Relaxed structures: NaLiTaNbO6

In NaLiTaNbO6, every Na atom was replaced by K or Ag. Each began in the structure of NaLiTaNbO6, and the atoms and the lattice relaxed within its symmetry.

NaLiTaNbO6 (R3), relaxed in LDA (VASP):
{"group": "R3", "cell": {"a": 5.271, "c": 13.66}, "sites": [["Li", "3a", 0, 0, 0.7825], ["Na", "3a", 0, 0, 0.2631], ["Nb", "3a", 0, 0, 0.4954], ["O", "9b", 0.0556, 0.3391, 0.0683], ["O", "9b", 0.0894, 0.7454, 0.5663], ["Ta", "3a", 0, 0, 0.9988]]}

KLiTaNbO6 (R3), unstable to distortion according to a learned potential, relaxed in LDA (VASP):
{"group": "R3", "cell": {"a": 5.46, "c": 13.783}, "sites": [["K", "3a", 0, 0, 0.7547], ["Li", "3a", 0, 0, 0.2064], ["Nb", "3a", 0, 0, 0.5051], ["O", "9b", 0.002, 0.4269, 0.2628], ["O", "9b", 0.0106, 0.5354, 0.767], ["Ta", "3a", 0, 0, 0.0008]]}

AgLiTaNbO6 (R3), relaxed in LDA (VASP):
{"group": "R3", "cell": {"a": 5.275, "c": 13.781}, "sites": [["Ag", "3a", 0, 0, 0.247], ["Li", "3a", 0, 0, 0.7843], ["Nb", "3a", 0, 0, 0.4942], ["O", "9b", 0.0498, 0.3356, 0.0712], ["O", "9b", 0.0933, 0.7497, 0.568], ["Ta", "3a", 0, 0, 0.0007]]}

AgLiTaNbO6 (R3), held on the lattice of NaLiTaNbO6, relaxed in LDA (VASP):
{"group": "R3", "cell": {"a": 5.271, "c": 13.661}, "sites": [["Ag", "3a", 0, 0, 0.7536], ["Li", "3a", 0, 0, 0.2167], ["Nb", "3a", 0, 0, 0.5057], ["O", "9b", 0.0027, 0.381, 0.2621], ["O", "9b", 0.0104, 0.5846, 0.7651], ["Ta", "3a", 0, 0, 0.999]]}
